Relaxed structures: PbI2

Sheets with different numbers of (0001) layers were taken from layered PbI2, stacked as in the bulk. Each sheet stands free in vacuum, and its atoms and in-plane lattice relaxed.

A sheet of PbI2 (P-3m1), 4 layers, relaxed in PBE+D3(BJ) (VASP):
12
Lattice="4.5561 0 0 -2.278 3.9457 0 0 0 37.6988" pbc="T T F"
I 2.278 1.315 6.48
Pb 0 0 8.38
I 0 2.63 10.274
I 2.278 1.315 13.474
Pb 0 0 15.365
I 0 2.63 17.255
I 2.278 1.315 20.444
Pb 0 0 22.334
I 0 2.63 24.224
I 2.278 1.315 27.425
Pb 0 0 29.319
I 0 2.63 31.219
